Relaxed structures: SiV2MoO10

A uniaxial stress strained a sheet of SiV2MoO10 in its plane, at right angles to a shortest lattice vector. Positive strain is tensile. The atoms and the rest of the lattice relaxed, so that the only stress is the imposed one.

A sheet of SiV2MoO10, relaxed in PBEsol (VASP):
14
Lattice="0 6.1733 0 -6.1733 0 0 0 0 18.9513" pbc="T T F"
O -3.087 0 6.464
V -3.087 0 8.039
O -2.582 1.805 8.393
O -3.591 4.368 8.393
O -4.806 0.354 8.608
O -1.367 5.819 8.608
Si 0 0 9.476
Mo -3.087 3.087 9.476
O -0.354 1.367 10.343
O -5.819 4.806 10.343
O -4.368 2.582 10.558
O -1.805 3.591 10.558
V 0 3.087 10.913
O 0 3.087 12.487

A sheet of SiV2MoO10, +0.75% uniaxial strain in its plane, at right angles to a shortest lattice vector, relaxed in PBEsol (VASP):
14
Lattice="-0.0054 6.1792 0 -6.2196 0.0053 0 0 0 18.9513" pbc="T T F"
O -3.11 0.003 6.471
V -3.11 0.003 8.045
O -2.62 1.806 8.411
O -3.605 4.378 8.411
O -4.841 0.346 8.601
O -1.384 5.839 8.601
Si 0 0 9.458
Mo -3.112 3.092 9.493
O -0.341 1.373 10.324
O -5.884 4.812 10.324
O -4.405 2.605 10.57
O -1.82 3.579 10.57
V -0.003 3.09 10.902
O -0.003 3.09 12.477

A sheet of SiV2MoO10, +1.5% uniaxial strain in its plane, at right angles to a shortest lattice vector, relaxed in PBEsol (VASP):
14
Lattice="-0.0101 6.1854 0 -6.2659 0.0101 0 0 0 18.9513" pbc="T T F"
O -3.133 0.005 6.478
V -3.133 0.005 8.051
O -2.661 1.807 8.428
O -3.615 4.389 8.428
O -4.877 0.336 8.593
O -1.399 5.86 8.593
Si 0 0 9.44
Mo -3.138 3.098 9.511
O -0.327 1.378 10.306
O -5.949 4.818 10.306
O -4.441 2.63 10.582
O -1.835 3.566 10.582
V -0.005 3.093 10.892
O -0.005 3.093 12.467

A sheet of SiV2MoO10, +3% uniaxial strain in its plane, at right angles to a shortest lattice vector, relaxed in PBEsol (VASP):
14
Lattice="-0.0184 6.1956 0 -6.3585 0.0186 0 0 0 18.9513" pbc="T T F"
O -3.179 0.009 6.488
V -3.179 0.009 8.061
O -2.743 1.806 8.465
O -3.634 4.408 8.465
O -4.949 0.314 8.576
O -1.428 5.9 8.576
Si 0 0 9.404
Mo -3.188 3.107 9.549
O -0.298 1.388 10.268
O -6.079 4.826 10.268
O -4.514 2.679 10.609
O -1.863 3.535 10.609
V -0.009 3.098 10.874
O -0.009 3.098 12.449

A sheet of SiV2MoO10, +3% uniaxial strain in its plane, at right angles to a shortest lattice vector, other dimensions held, relaxed in PBEsol (VASP):
14
Lattice="0 6.1733 0 -6.3585 0 0 0 0 18.9513" pbc="T T F"
O -3.179 0 6.484
V -3.179 0 8.056
O -2.733 1.791 8.47
O -3.625 4.383 8.47
O -4.951 0.306 8.567
O -1.408 5.867 8.567
Si 0 0 9.395
Mo -3.179 3.087 9.56
O -0.299 1.384 10.265
O -6.06 4.79 10.265
O -4.504 2.646 10.615
O -1.855 3.528 10.615
V 0 3.087 10.876
O 0 3.087 12.452
